Relaxed structures: Hf3Zr

Films of Hf3Zr with (11-20) faces were cut to different thicknesses. Each has the bulk's composition, and bare surfaces. The in-plane lattice was held at the bulk's, and all atoms relaxed.

The (11-20) surface of Hf3Zr (P-6m2), 4.8 Å film, relaxed in PBE (Quantum ESPRESSO):
12
Lattice="10.1844 0 0 0 5.5633 0 0 0 16.2082" pbc="T T F"
Hf 2.517 1.076 6.628
Hf 7.667 1.076 6.628
Zr 5.092 4.427 6.588
Hf 0 4.497 6.619
Zr 5.092 1.844 8.104
Hf 0 1.914 8.104
Hf 2.536 3.736 8.104
Hf 7.649 3.736 8.104
Hf 2.517 1.076 9.58
Hf 7.667 1.076 9.58
Zr 5.092 4.427 9.621
Hf 0 4.497 9.59

The (11-20) surface of Hf3Zr (P-6m2), 6.4 Å film, relaxed in PBE (Quantum ESPRESSO):
16
Lattice="10.1844 0 0 0 5.5633 0 0 0 17.8123" pbc="T T F"
Hf 2.501 1.054 6.645
Hf 7.684 1.054 6.645
Zr 5.092 4.492 6.637
Hf 0 4.521 6.653
Zr 5.092 1.834 8.107
Hf 0 1.906 8.146
Hf 2.534 3.696 8.146
Hf 7.65 3.696 8.146
Hf 2.534 0.914 9.666
Hf 7.65 0.914 9.666
Zr 5.092 4.616 9.705
Hf 0 4.688 9.666
Hf 0 1.74 11.16
Zr 5.092 1.71 11.175
Hf 2.501 3.836 11.167
Hf 7.684 3.836 11.167

The (11-20) surface of Hf3Zr (P-6m2), 8.0 Å film, relaxed in PBE (Quantum ESPRESSO):
20
Lattice="10.1844 0 0 0 5.5633 0 0 0 19.4164" pbc="T T F"
Hf 2.517 1.047 6.646
Hf 7.667 1.047 6.646
Zr 5.092 4.491 6.614
Hf 0 4.519 6.653
Hf 0 1.899 8.14
Zr 5.092 1.884 8.124
Hf 2.53 3.681 8.14
Hf 7.654 3.681 8.14
Hf 2.526 0.939 9.708
Hf 7.658 0.939 9.708
Hf 0 4.631 9.708
Zr 5.092 4.625 9.708
Hf 0 1.899 11.276
Zr 5.092 1.884 11.293
Hf 2.53 3.681 11.276
Hf 7.654 3.681 11.276
Hf 2.517 1.047 12.771
Hf 7.667 1.047 12.771
Hf 0 4.519 12.764
Zr 5.092 4.491 12.802

The (11-20) surface of Hf3Zr (P-6m2), 9.6 Å film, relaxed in PBE (Quantum ESPRESSO):
24
Lattice="10.1844 0 0 0 5.5633 0 0 0 21.0205" pbc="T T F"
Hf 2.513 1.045 6.64
Hf 7.671 1.045 6.64
Zr 5.092 4.489 6.6
Hf 0 4.521 6.651
Hf 0 1.899 8.137
Zr 5.092 1.876 8.103
Hf 2.534 3.684 8.131
Hf 7.65 3.684 8.131
Hf 2.524 0.949 9.709
Hf 7.66 0.949 9.709
Hf 0 4.625 9.704
Zr 5.092 4.616 9.707
Hf 0 1.844 11.316
Zr 5.092 1.834 11.313
Hf 2.524 3.73 11.311
Hf 7.66 3.73 11.311
Hf 2.534 0.902 12.89
Hf 7.65 0.902 12.89
Hf 0 4.681 12.884
Zr 5.092 4.658 12.917
Hf 0 1.739 14.37
Zr 5.092 1.707 14.42
Hf 2.513 3.827 14.38
Hf 7.671 3.827 14.38
